Relaxed structures: SnMgTe2

Hydrostatic pressure was applied to SnMgTe2. The atoms and the lattice relaxed at each pressure.

SnMgTe2 (P-6m2), unstable to distortion according to a learned potential, relaxed in rev-vdW-DF2 (VASP):
{"group": "P-6m2", "cell": {"a": 4.535, "c": 17.827}, "sites": [["Mg", "2g", 0, 0, 0.1471], ["Sn", "2i", "2/3", "1/3", 0.3988], ["Te", "2g", 0, 0, 0.3146], ["Te", "2h", "1/3", "2/3", 0.1106]]}

SnMgTe2 (P-6m2), at 1 GPa, relaxed in rev-vdW-DF2 (VASP):
{"group": "P-6m2", "cell": {"a": 4.481, "c": 17.408}, "sites": [["Mg", "2g", 0, 0, 0.1461], ["Sn", "2i", "2/3", "1/3", 0.4003], ["Te", "2g", 0, 0, 0.3133], ["Te", "2h", "1/3", "2/3", 0.1059]]}

SnMgTe2 (P-6m2), at 2 GPa, relaxed in rev-vdW-DF2 (VASP):
{"group": "P-6m2", "cell": {"a": 4.422, "c": 17.213}, "sites": [["Mg", "2g", 0, 0, 0.1467], ["Sn", "2i", "2/3", "1/3", 0.4019], ["Te", "2g", 0, 0, 0.3129], ["Te", "2h", "1/3", "2/3", 0.1019]]}

SnMgTe2 (P-6m2), at 4 GPa, relaxed in rev-vdW-DF2 (VASP):
{"group": "P-6m2", "cell": {"a": 4.277, "c": 17.186}, "sites": [["Mg", "2g", 0, 0, 0.1495], ["Sn", "2i", "2/3", "1/3", 0.4052], ["Te", "2g", 0, 0, 0.3115], ["Te", "2h", "1/3", "2/3", 0.0952]]}
